Relaxed structures: Sc2InAl2N5

In Sc2InAl2N5, every Al atom was replaced by B, Ga or Y. Each began in the structure of Sc2InAl2N5, and the atoms and the lattice relaxed within its symmetry.

Sc2InAl2N5 (R-3m), relaxed in LAK (VASP):
{"group": "R-3m", "cell": {"a": 3.11, "c": 37.949}, "sites": [["Al", "6c", 0, 0, 0.1971], ["In", "3a", 0, 0, 0], ["N", "3b", 0, 0, 0.5], ["N", "6c", 0, 0, 0.1067], ["N", "6c", 0, 0, 0.296], ["Sc", "6c", 0, 0, 0.4049]]}

Sc2InB2N5 (R-3m), unstable to distortion according to a learned potential, relaxed in LAK (VASP):
{"group": "R-3m", "cell": {"a": 3.017, "c": 36.389}, "sites": [["B", "6c", 0, 0, 0.196], ["In", "3a", 0, 0, 0], ["N", "3b", 0, 0, 0.5], ["N", "6c", 0, 0, 0.1124], ["N", "6c", 0, 0, 0.2937], ["Sc", "6c", 0, 0, 0.4093]]}

Sc2InGa2N5 (R-3m), unstable to distortion according to a learned potential, relaxed in PBEsol (VASP):
{"group": "R-3m", "cell": {"a": 3.145, "c": 37.76}, "sites": [["Ga", "6c", 0, 0, 0.1986], ["In", "3a", 0, 0, 0], ["N", "3b", 0, 0, 0.5], ["N", "6c", 0, 0, 0.1037], ["N", "6c", 0, 0, 0.2966], ["Sc", "6c", 0, 0, 0.4034]]}

Sc2InGa2N5 (R-3m), unstable to distortion according to a learned potential, relaxed in LAK (VASP):
{"group": "R-3m", "cell": {"a": 3.173, "c": 38.269}, "sites": [["Ga", "6c", 0, 0, 0.1983], ["In", "3a", 0, 0, 0], ["N", "3b", 0, 0, 0.5], ["N", "6c", 0, 0, 0.104], ["N", "6c", 0, 0, 0.2967], ["Sc", "6c", 0, 0, 0.4036]]}

Sc2InY2N5 (R-3m), relaxed in LAK (VASP):
{"group": "R-3m", "cell": {"a": 3.357, "c": 40.778}, "sites": [["In", "3a", 0, 0, 0], ["N", "3b", 0, 0, 0.5], ["N", "6c", 0, 0, 0.0956], ["N", "6c", 0, 0, 0.2998], ["Sc", "6c", 0, 0, 0.3972], ["Y", "6c", 0, 0, 0.2023]]}

Sc2InGa2N5 (R-3m), held on the lattice of Sc2InAl2N5, relaxed in PBEsol (VASP):
{"group": "R-3m", "cell": {"a": 3.089, "c": 37.546}, "sites": [["Ga", "6c", 0, 0, 0.1985], ["In", "3a", 0, 0, 0], ["N", "3b", 0, 0, 0.5], ["N", "6c", 0, 0, 0.1039], ["N", "6c", 0, 0, 0.2965], ["Sc", "6c", 0, 0, 0.4035]]}

Sc2InGa2N5 (R-3m), held on the lattice of Sc2InAl2N5, relaxed in LAK (VASP):
{"group": "R-3m", "cell": {"a": 3.11, "c": 37.95}, "sites": [["Ga", "6c", 0, 0, 0.1983], ["In", "3a", 0, 0, 0], ["N", "3b", 0, 0, 0.5], ["N", "6c", 0, 0, 0.1042], ["N", "6c", 0, 0, 0.2967], ["Sc", "6c", 0, 0, 0.4036]]}
